Relaxed structures: TiZn3

In TiZn3, every Zn atom was replaced by Li, Al, Co or Pd. Each began in the structure of TiZn3, and the atoms and the lattice relaxed within its symmetry.

TiLi3 (Pm-3m), unstable to distortion according to a learned potential, relaxed in PBEsol (VASP):
{"group": "Pm-3m", "cell": {"a": 4.13}, "sites": [["Li", "3c", 0, 0.5, 0.5], ["Ti", "1a", 0, 0, 0]]}

TiLi3 (Pm-3m), unstable to distortion according to a learned potential, relaxed in PBE (GPAW):
{"group": "Pm-3m", "cell": {"a": 4.164}, "sites": [["Li", "3c", 0, 0.5, 0.5], ["Ti", "1a", 0, 0, 0]]}

TiLi3 (Pm-3m), unstable to distortion according to a learned potential, relaxed in r2SCAN (GPAW):
{"group": "Pm-3m", "cell": {"a": 4.165}, "sites": [["Li", "3c", 0, 0.5, 0.5], ["Ti", "1a", 0, 0, 0]]}

TiLi3 (Pm-3m), unstable to distortion according to a learned potential, relaxed in WC (SIESTA):
{"group": "Pm-3m", "cell": {"a": 4.124}, "sites": [["Li", "3c", 0, 0.5, 0.5], ["Ti", "1a", 0, 0, 0]]}

TiAl3 (Pm-3m), relaxed in WC (SIESTA):
{"group": "Pm-3m", "cell": {"a": 3.96}, "sites": [["Al", "3c", 0, 0.5, 0.5], ["Ti", "1a", 0, 0, 0]]}

TiCo3 (Pm-3m), spin-polarized, relaxed in PBE (GPAW):
{"group": "Pm-3m", "cell": {"a": 3.608}, "sites": [["Co", "3c", 0, 0.5, 0.5], ["Ti", "1a", 0, 0, 0]]}

TiCo3 (Pm-3m), spin-polarized, relaxed in WC (SIESTA) (doubtful):
{"group": "Pm-3m", "cell": {"a": 3.536}, "sites": [["Co", "3c", 0, 0.5, 0.5], ["Ti", "1a", 0, 0, 0]]}

TiPd3 (Pm-3m), relaxed in r2SCAN (GPAW):
{"group": "Pm-3m", "cell": {"a": 3.902}, "sites": [["Pd", "3c", 0, 0.5, 0.5], ["Ti", "1a", 0, 0, 0]]}

TiPd3 (Pm-3m), held on the lattice of TiZn3, relaxed in WC (SIESTA):
{"group": "Pm-3m", "cell": {"a": 3.84}, "sites": [["Pd", "3c", 0, 0.5, 0.5], ["Ti", "1a", 0, 0, 0]]}
